Crystal record: Ni4MnCu3 (Fmm2)

This crystal was built from NiCu (Pmmn) by replacing 25% of the Cu by Mn in an ordered pattern.

How was it computed?
The DFT code relaxed the cell in r2SCAN, with the DFT code's soft PAW datasets, plane waves to 500 eV, Gaussian smearing of 0.1 eV. A copy was also relaxed with PBEsol.

Computing times, on virtual CPUs of a shared AMD EPYC server
Method | k-points | One run
r2SCAN | 9×9×9 | 3 min on 2 CPUs
PBEsol | 9×9×9 | 4.4 min on 1 CPU
r2SCAN+rVV10 | 9×9×9 | 2.2 min on 2 CPUs
One run is the wall time to compute the 8-atom cell from scratch, at fixed geometry with those k-points, plus any analysis of its bands, orbitals and charges, which differs between methods.

r2SCAN tends to overstate a metal's moments. The formation energy's elemental references include antiferromagnetic fcc Mn. Bulk Ni4MnCu3 was computed with parallel spins. At its relaxed geometry under PBEsol, the lower of two antiparallel starts ends within 15 meV per magnetic atom, so the true order is left open. That test may not hold for r2SCAN, which finds much larger moments.

Where are the atoms?
The crystal is orthorhombic (Fmm2). Its primitive cell in JSON:
{"lattice_angstrom": [[-2.5189, 3.5385, 0.0], [-2.5189, -3.5385, 0.0], [2.5189, 0.0, 5.0472]], "species": ["Ni", "Ni", "Ni", "Ni", "Mn", "Cu", "Cu", "Cu"], "fractional": [[0.0575, 0.0575, 0.115], [0.5623, 0.5623, 0.1247], [0.4419, 0.9419, 0.8838], [0.9419, 0.4419, 0.8838], [0.315, 0.315, 0.63], [0.813, 0.813, 0.626], [0.1842, 0.6842, 0.3684], [0.6842, 0.1842, 0.3684]]}

What does the calculation predict?
Property | r2SCAN | PBEsol
Formation energy (eV/atom) | −0.015 | 0.023
Spin moment per atom (μB) | 0.77 | 0.60
Volume per atom (Å³) | 11.25 | 10.96
Bulk modulus (GPa) | n/a | 191

It has no band gap in r2SCAN, and the states at the Fermi level are mainly Ni d. The machine-learned potential PET-OMat-S disagrees on the bulk modulus, giving 135 GPa.

What is known of its stability?
At 0 K, r2SCAN finds no imaginary vibration at the zone centre.